Computed properties of Cr2Ga2S5 (P63/mmc)

Cr2Ga2S5 was built from Fe2Ga2S5 (P63/mmc) by replacing Fe by Cr.

How was it computed?
r2SCAN+rVV10: meta-GGA DFT (VASP), gave the structure
rev-vdW-DF2: plane-wave DFT (VASP), relaxed for itself

Computing times, on virtual CPUs of a shared AMD EPYC server
Method | k-points | One run
r2SCAN+rVV10 (VASP) | 10×10×1 | not given
rev-vdW-DF2 (VASP) | 10×10×1 | not given
HSE06 (VASP) | 6×6×1 | not given
PBEsol+DMFT (w2dynamics) | 10×10×1 | 12 min on 8 CPUs
One run is the wall time to compute the 18-atom cell from scratch, at fixed geometry with those k-points, plus any analysis of its bands, orbitals and charges, which differs between methods. DMFT's k-points and times are for primitive cells, which can have fewer atoms, and one run covers its bands and all the iterations of its loop.

r2SCAN+rVV10 tends to overstate a metal's moments. The formation energy's elemental references include the S8 molecule. The density of states is a broadened average over interpolated bands, and can be 20% or more from the value at the Fermi level itself. The spins were started parallel, and another order may lie lower.

What does the calculation predict?
Formation energy (eV/atom): r2SCAN+rVV10 gives −0.879, rev-vdW-DF2 gives −0.669
Spin moment per atom (μB): r2SCAN+rVV10 gives 0.88, rev-vdW-DF2 gives 0.63
Volume per atom (Å³): r2SCAN+rVV10 gives 19.38, rev-vdW-DF2 gives 18.46
Density of states within 0.4 eV of E_F (states/eV per atom): r2SCAN+rVV10 gives 0.35, rev-vdW-DF2 gives 0.52

It has no band gap in r2SCAN+rVV10, and the states at the Fermi level are mainly Cr d. Dynamical mean-field theory (PBEsol+DMFT in w2dynamics; U = 4.5 eV and J = 0.7 eV on Cr d; a static U of 3 eV on S p) describes the paramagnet at 600 K. Such results depend on U and J, and some true Mott insulators stay metals. The paramagnet is a bad metal, in which d electrons of Cr scatter too strongly to form quasiparticles, so it has no mass enhancement. It has unscreened d moments of up to 3.9 μB.

Where are the atoms?
The crystal is hexagonal (P63/mmc). Its primitive cell in extended XYZ format, in Å:
18
Lattice="3.6566 0 0 -1.8283 3.1667 0 0 0 30.1308" pbc="T T T"
S 0 2.111 7.533
S 1.828 1.056 22.598
S 0 2.111 1.566
S 1.828 1.056 28.565
S 1.828 1.056 16.631
S 0 2.111 13.5
S 0 2.111 19.837
S 1.828 1.056 10.293
S 1.828 1.056 4.772
S 0 2.111 25.359
Cr 0 0 6.029
Cr 0 0 24.101
Cr 0 0 21.095
Cr 0 0 9.036
Ga 0 2.111 17.63
Ga 1.828 1.056 12.501
Ga 1.828 1.056 2.565
Ga 0 2.111 27.566